Relaxed structures: MnAs

Films of MnAs with (100) faces were cut to different thicknesses. Each has the bulk's composition, and bare surfaces. The in-plane lattice was held at the bulk's, and all atoms relaxed.

The (100) surface of MnAs (Pnma), 5.4 Å film, spin-polarized, relaxed in PBEsol (VASP):
8
Lattice="3.3651 0 0 0 5.962 0 0 0 17.8075" pbc="T T F"
As 2.524 2.515 6.37
Mn 0.841 1.19 7.509
Mn 2.524 4.777 7.455
As 0.841 3.442 8.593
As 2.524 0.461 9.214
Mn 2.524 4.171 10.299
Mn 0.841 1.796 10.353
As 0.841 5.496 11.438

The (100) surface of MnAs (Pnma), 8.1 Å film, spin-polarized, relaxed in PBEsol (VASP):
12
Lattice="3.3651 0 0 0 5.962 0 0 0 20.5101" pbc="T T F"
As 2.524 2.53 6.24
Mn 2.524 4.761 7.418
Mn 0.841 1.249 7.462
As 0.841 3.466 8.567
As 2.524 0.474 9.151
Mn 2.524 4.12 10.22
Mn 0.841 1.843 10.29
As 0.841 5.488 11.36
As 2.524 2.496 11.943
Mn 2.524 4.713 13.048
Mn 0.841 1.201 13.092
As 0.841 3.432 14.27

The (100) surface of MnAs (Pnma), 10.8 Å film, spin-polarized, relaxed in PBEsol (VASP):
16
Lattice="3.3651 0 0 0 5.962 0 0 0 23.2127" pbc="T T F"
As 2.524 2.521 6.24
Mn 0.841 1.223 7.439
Mn 2.524 4.748 7.423
As 0.841 3.448 8.552
As 2.524 0.473 9.13
Mn 2.524 4.109 10.215
Mn 0.841 1.845 10.279
As 0.841 5.482 11.294
As 2.524 2.501 11.919
Mn 2.524 4.826 12.934
Mn 0.841 1.128 12.998
As 0.841 3.454 14.083
As 2.524 0.467 14.661
Mn 0.841 1.767 15.79
Mn 2.524 4.204 15.774
As 0.841 5.502 16.973
